Relaxed structures: LaBiFe2O6

In LaBiFe2O6 at 7.5 GPa, every Fe atom was replaced by Al, Ti or Ru. Each began in the structure of LaBiFe2O6, and the atoms and the lattice relaxed at 7.5 GPa within its symmetry.

LaBiTi2O6 (R32), at 7.5 GPa, relaxed in PBEsol (Quantum ESPRESSO):
{"group": "R32", "cell": {"a": 5.584, "c": 12.817}, "sites": [["Bi", "3b", 0, 0, 0.5], ["La", "3a", 0, 0, 0], ["O", "9d", 0, 0.4318, 0], ["O", "9e", 0, 0.5664, 0.5], ["Ti", "6c", 0, 0, 0.2534]]}

LaBiRu2O6 (R32), at 7.5 GPa, spin-polarized, relaxed in PBEsol (Quantum ESPRESSO):
{"group": "R32", "cell": {"a": 5.695, "c": 12.377}, "sites": [["Bi", "3b", 0, 0, 0.5], ["La", "3a", 0, 0, 0], ["O", "9d", 0, 0.4088, 0], ["O", "9e", 0, 0.5935, 0.5], ["Ru", "6c", 0, 0, 0.2514]]}
